Relaxed structures: Ga2Al2NP3

In Ga2Al2NP3, every Ga atom was replaced by B or In. Each began in the structure of Ga2Al2NP3, and the atoms and the lattice relaxed within its symmetry.

Ga2Al2NP3 (P3m1), relaxed in WC (GPAW) (doubtful: the result may have an error that comes from the set-up or the analysis):
{"group": "P3m1", "cell": {"a": 3.687, "c": 12.21}, "sites": [["Al", "1b", "1/3", "2/3", 0.9907], ["Al", "1c", "2/3", "1/3", 0.725], ["Ga", "1b", "1/3", "2/3", 0.5272], ["Ga", "1c", "2/3", "1/3", 0.2583], ["N", "1b", "1/3", "2/3", 0.6904], ["P", "1b", "1/3", "2/3", 0.185], ["P", "1c", "2/3", "1/3", 0.4524], ["P", "1c", "2/3", "1/3", 0.919]]}

Ga2Al2NP3 (P3m1), relaxed in MS-B86bl (VASP) (doubtful: the result may have an error that comes from the set-up or the analysis):
{"group": "P3m1", "cell": {"a": 3.696, "c": 12.194}, "sites": [["Al", "1b", "1/3", "2/3", 0.9917], ["Al", "1c", "2/3", "1/3", 0.7238], ["Ga", "1b", "1/3", "2/3", 0.5257], ["Ga", "1c", "2/3", "1/3", 0.2591], ["N", "1b", "1/3", "2/3", 0.6876], ["P", "1b", "1/3", "2/3", 0.1877], ["P", "1c", "2/3", "1/3", 0.4532], ["P", "1c", "2/3", "1/3", 0.9192]]}

Ga2Al2NP3 (P3m1), relaxed in LAK (VASP) (doubtful: the result may have an error that comes from the set-up or the analysis):
{"group": "P3m1", "cell": {"a": 3.712, "c": 12.231}, "sites": [["Al", "1b", "1/3", "2/3", 0.9909], ["Al", "1c", "2/3", "1/3", 0.7268], ["Ga", "1b", "1/3", "2/3", 0.5261], ["Ga", "1c", "2/3", "1/3", 0.2573], ["N", "1b", "1/3", "2/3", 0.6885], ["P", "1b", "1/3", "2/3", 0.1854], ["P", "1c", "2/3", "1/3", 0.4524], ["P", "1c", "2/3", "1/3", 0.9205]]}

B2Al2NP3 (P3m1), relaxed in WC (GPAW) (doubtful: the result may have an error that comes from the set-up or the analysis):
{"group": "P3m1", "cell": {"a": 3.294, "c": 11.373}, "sites": [["Al", "1b", "1/3", "2/3", 0.0124], ["Al", "1c", "2/3", "1/3", 0.7034], ["B", "1b", "1/3", "2/3", 0.5164], ["B", "1c", "2/3", "1/3", 0.2772], ["N", "1b", "1/3", "2/3", 0.6557], ["P", "1b", "1/3", "2/3", 0.2214], ["P", "1c", "2/3", "1/3", 0.4516], ["P", "1c", "2/3", "1/3", 0.9099]]}

B2Al2NP3 (P3m1), relaxed in MS-B86bl (VASP) (doubtful: the result may have an error that comes from the set-up or the analysis):
{"group": "P3m1", "cell": {"a": 3.327, "c": 11.385}, "sites": [["Al", "1b", "1/3", "2/3", 0.0096], ["Al", "1c", "2/3", "1/3", 0.7049], ["B", "1b", "1/3", "2/3", 0.5165], ["B", "1c", "2/3", "1/3", 0.2764], ["N", "1b", "1/3", "2/3", 0.6571], ["P", "1b", "1/3", "2/3", 0.2201], ["P", "1c", "2/3", "1/3", 0.4518], ["P", "1c", "2/3", "1/3", 0.9116]]}

B2Al2NP3 (P3m1), relaxed in LAK (VASP) (doubtful: the result may have an error that comes from the set-up or the analysis):
{"group": "P3m1", "cell": {"a": 3.336, "c": 11.352}, "sites": [["Al", "1b", "1/3", "2/3", 0.0081], ["Al", "1c", "2/3", "1/3", 0.7059], ["B", "1b", "1/3", "2/3", 0.5173], ["B", "1c", "2/3", "1/3", 0.2757], ["N", "1b", "1/3", "2/3", 0.6581], ["P", "1b", "1/3", "2/3", 0.2188], ["P", "1c", "2/3", "1/3", 0.4517], ["P", "1c", "2/3", "1/3", 0.9125]]}

In2Al2NP3 (P3m1), unstable to distortion according to a learned potential, relaxed in r2SCAN (VASP) (doubtful: the result may have an error that comes from the set-up or the analysis):
{"group": "P3m1", "cell": {"a": 3.835, "c": 12.779}, "sites": [["Al", "1b", "1/3", "2/3", 0.9836], ["Al", "1c", "2/3", "1/3", 0.7376], ["In", "1b", "1/3", "2/3", 0.5327], ["In", "1c", "2/3", "1/3", 0.2517], ["N", "1b", "1/3", "2/3", 0.7036], ["P", "1b", "1/3", "2/3", 0.168], ["P", "1c", "2/3", "1/3", 0.4488], ["P", "1c", "2/3", "1/3", 0.9221]]}

In2Al2NP3 (P3m1), unstable to distortion according to a learned potential, relaxed in PBEsol (VASP) (doubtful: the result may have an error that comes from the set-up or the analysis):
{"group": "P3m1", "cell": {"a": 3.824, "c": 12.753}, "sites": [["Al", "1b", "1/3", "2/3", 0.9834], ["Al", "1c", "2/3", "1/3", 0.736], ["In", "1b", "1/3", "2/3", 0.5334], ["In", "1c", "2/3", "1/3", 0.2524], ["N", "1b", "1/3", "2/3", 0.7039], ["P", "1b", "1/3", "2/3", 0.1684], ["P", "1c", "2/3", "1/3", 0.449], ["P", "1c", "2/3", "1/3", 0.9214]]}

In2Al2NP3 (P3m1), unstable to distortion according to a learned potential, relaxed in WC (GPAW) (doubtful: the result may have an error that comes from the set-up or the analysis):
{"group": "P3m1", "cell": {"a": 3.824, "c": 12.756}, "sites": [["Al", "1b", "1/3", "2/3", 0.9835], ["Al", "1c", "2/3", "1/3", 0.736], ["In", "1b", "1/3", "2/3", 0.5334], ["In", "1c", "2/3", "1/3", 0.2526], ["N", "1b", "1/3", "2/3", 0.7037], ["P", "1b", "1/3", "2/3", 0.1685], ["P", "1c", "2/3", "1/3", 0.449], ["P", "1c", "2/3", "1/3", 0.9214]]}

In2Al2NP3 (P3m1), unstable to distortion according to a learned potential, relaxed in MS-B86bl (VASP) (doubtful: the result may have an error that comes from the set-up or the analysis):
{"group": "P3m1", "cell": {"a": 3.861, "c": 12.832}, "sites": [["Al", "1b", "1/3", "2/3", 0.9833], ["Al", "1c", "2/3", "1/3", 0.7366], ["In", "1b", "1/3", "2/3", 0.533], ["In", "1c", "2/3", "1/3", 0.2517], ["N", "1b", "1/3", "2/3", 0.7042], ["P", "1b", "1/3", "2/3", 0.1682], ["P", "1c", "2/3", "1/3", 0.4492], ["P", "1c", "2/3", "1/3", 0.9217]]}

In2Al2NP3 (P3m1), unstable to distortion according to a learned potential, relaxed in LAK (VASP) (doubtful: the result may have an error that comes from the set-up or the analysis):
{"group": "P3m1", "cell": {"a": 3.879, "c": 12.884}, "sites": [["Al", "1b", "1/3", "2/3", 0.9834], ["Al", "1c", "2/3", "1/3", 0.7395], ["In", "1b", "1/3", "2/3", 0.5324], ["In", "1c", "2/3", "1/3", 0.2508], ["N", "1b", "1/3", "2/3", 0.7035], ["P", "1b", "1/3", "2/3", 0.167], ["P", "1c", "2/3", "1/3", 0.4487], ["P", "1c", "2/3", "1/3", 0.9227]]}

In2Al2NP3 (P3m1), held on the lattice of Ga2Al2NP3, relaxed in r2SCAN (VASP) (doubtful: the result may have an error that comes from the set-up or the analysis):
{"group": "P3m1", "cell": {"a": 3.673, "c": 12.146}, "sites": [["Al", "1b", "1/3", "2/3", 0.981], ["Al", "1c", "2/3", "1/3", 0.7357], ["In", "1b", "1/3", "2/3", 0.5351], ["In", "1c", "2/3", "1/3", 0.2522], ["N", "1b", "1/3", "2/3", 0.7088], ["P", "1b", "1/3", "2/3", 0.1656], ["P", "1c", "2/3", "1/3", 0.4485], ["P", "1c", "2/3", "1/3", 0.9211]]}

In2Al2NP3 (P3m1), held on the lattice of Ga2Al2NP3, relaxed in PBEsol (VASP) (doubtful: the result may have an error that comes from the set-up or the analysis):
{"group": "P3m1", "cell": {"a": 3.668, "c": 12.136}, "sites": [["Al", "1b", "1/3", "2/3", 0.9806], ["Al", "1c", "2/3", "1/3", 0.7341], ["In", "1b", "1/3", "2/3", 0.536], ["In", "1c", "2/3", "1/3", 0.2528], ["N", "1b", "1/3", "2/3", 0.7096], ["P", "1b", "1/3", "2/3", 0.1658], ["P", "1c", "2/3", "1/3", 0.4488], ["P", "1c", "2/3", "1/3", 0.9202]]}

In2Al2NP3 (P3m1), held on the lattice of Ga2Al2NP3, relaxed in WC (GPAW) (doubtful: the result may have an error that comes from the set-up or the analysis):
{"group": "P3m1", "cell": {"a": 3.687, "c": 12.21}, "sites": [["Al", "1b", "1/3", "2/3", 0.9811], ["Al", "1c", "2/3", "1/3", 0.7343], ["In", "1b", "1/3", "2/3", 0.5357], ["In", "1c", "2/3", "1/3", 0.2529], ["N", "1b", "1/3", "2/3", 0.7086], ["P", "1b", "1/3", "2/3", 0.1662], ["P", "1c", "2/3", "1/3", 0.4488], ["P", "1c", "2/3", "1/3", 0.9204]]}

In2Al2NP3 (P3m1), held on the lattice of Ga2Al2NP3, relaxed in MS-B86bl (VASP) (doubtful: the result may have an error that comes from the set-up or the analysis):
{"group": "P3m1", "cell": {"a": 3.696, "c": 12.194}, "sites": [["Al", "1b", "1/3", "2/3", 0.9804], ["Al", "1c", "2/3", "1/3", 0.7342], ["In", "1b", "1/3", "2/3", 0.5361], ["In", "1c", "2/3", "1/3", 0.2522], ["N", "1b", "1/3", "2/3", 0.7101], ["P", "1b", "1/3", "2/3", 0.1657], ["P", "1c", "2/3", "1/3", 0.4491], ["P", "1c", "2/3", "1/3", 0.9203]]}

In2Al2NP3 (P3m1), held on the lattice of Ga2Al2NP3, relaxed in LAK (VASP) (doubtful: the result may have an error that comes from the set-up or the analysis):
{"group": "P3m1", "cell": {"a": 3.712, "c": 12.229}, "sites": [["Al", "1b", "1/3", "2/3", 0.9805], ["Al", "1c", "2/3", "1/3", 0.7374], ["In", "1b", "1/3", "2/3", 0.5351], ["In", "1c", "2/3", "1/3", 0.2509], ["N", "1b", "1/3", "2/3", 0.7091], ["P", "1b", "1/3", "2/3", 0.1646], ["P", "1c", "2/3", "1/3", 0.4484], ["P", "1c", "2/3", "1/3", 0.9219]]}
